Computed properties of Mo4Cu3 (Fmmm)

Mo4Cu3 was modelled from Mo4Ag3 (Fmmm; itself made from Mo by substitution) by replacing Ag by Cu.

r2SCAN: meta-GGA DFT (our DFT code), gave the structure
HSE06: hybrid DFT (our DFT code), relaxed for itself
PBEsol: plane-wave DFT (our DFT code), relaxed for itself
MACE-MPA-0: machine-learned potential, relaxed for itself

Computing times, on virtual CPUs of a shared AMD EPYC server
Method | k-points | One run
r2SCAN (our DFT code) | 15×15×15 | 3 min on 2 CPUs
r2SCAN (VASP) | 15×15×15 | not given
PBEsol (our DFT code) | 15×15×15 | 98 s on 2 CPUs
r2SCAN+SOC (our DFT code) | 15×15×15 | 98 s on 8 CPUs
HSE06 (our DFT code) | 12×12×12 | 50 s on 16 CPUs
HISS (our DFT code) | 12×12×12 | 44 s on 16 CPUs
MACE-MPA-0 | n/a | under 1 s on 1 CPU
One run is the wall time to compute the 7-atom cell from scratch, at fixed geometry with those k-points, plus any analysis of its bands, orbitals and charges, which differs between methods.

HSE06 tends to make a metal's bands too wide and its moments too large, so a GGA is often nearer to measurement. The density of states is a broadened average over interpolated bands, and can be 20% or more from the value at the Fermi level itself.

The crystal is orthorhombic (Fmmm). Its primitive cell in fractional coordinates:
a, b, c = 2.584, 2.584, 14.821 Å; α, β, γ = 94.31°, 85.69°, 82.04°
Mo 0.2894 0.7106 0.4212
Mo 0.7106 0.2894 0.5788
Mo 0.5703 0.4297 0.8593
Mo 0.4297 0.5703 0.1407
Cu 0.8592 0.1408 0.2815
Cu 0.1408 0.8592 0.7185
Cu 0 0 0

At 0 K, PBEsol finds no imaginary vibration at the zone centre. In r2SCAN it is unstable against its elements.

Property | r2SCAN | HSE06 | PBEsol | MACE-MPA-0
Formation energy (eV/atom) | 0.243 | 0.337 | 0.220 | 0.235
Volume per atom (Å³) | 13.91 | 13.93 | 13.67 | 14.31
Bulk modulus (GPa) | n/a | n/a | 228 | 204
Density of states at E_F (states/eV per atom) | 0.62 | 0.58 | 0.62 | n/a
Shear modulus (GPa) | n/a | n/a | 51 | 54
Debye temperature from elasticity (K) | n/a | n/a | 320 | 330
Highest phonon at Γ (cm⁻¹) | n/a | n/a | 261 | 210

It has no band gap in r2SCAN, and the states at the Fermi level are mainly Mo d. It has none in HSE06 or HISS either. The force field EAM disagrees on the shear modulus, giving 74 GPa.